Relaxed structures: Mo2S3Te

In Mo2S3Te, every Mo atom was replaced by Zr, W or Re. Each began in the structure of Mo2S3Te, and the atoms and the lattice relaxed within its symmetry.

W2S3Te (Pmn21), relaxed in rev-vdW-DF2 (VASP):
{"group": "Pmn2_1", "cell": {"a": 3.255, "b": 13.24, "c": 5.594}, "sites": [["S", "2a", 0, 0.114, 0.1676], ["S", "2a", 0, 0.3828, 0.8326], ["S", "2a", 0, 0.6175, 0.8297], ["Te", "2a", 0, 0.8505, 0.1697], ["W", "2a", 0, 0.5004, 0.165], ["W", "2a", 0, 0.9995, 0.8354]]}

Zr2S3Te (Pmn21), held on the lattice of Mo2S3Te, relaxed in rev-vdW-DF2 (VASP):
{"group": "Pmn2_1", "cell": {"a": 3.252, "b": 13.146, "c": 5.593}, "sites": [["S", "2a", 0, 0.1287, 0.1718], ["S", "2a", 0, 0.3756, 0.8233], ["S", "2a", 0, 0.6296, 0.8338], ["Te", "2a", 0, 0.8298, 0.1755], ["Zr", "2a", 0, 0.4927, 0.1631], ["Zr", "2a", 0, 0.9961, 0.8325]]}
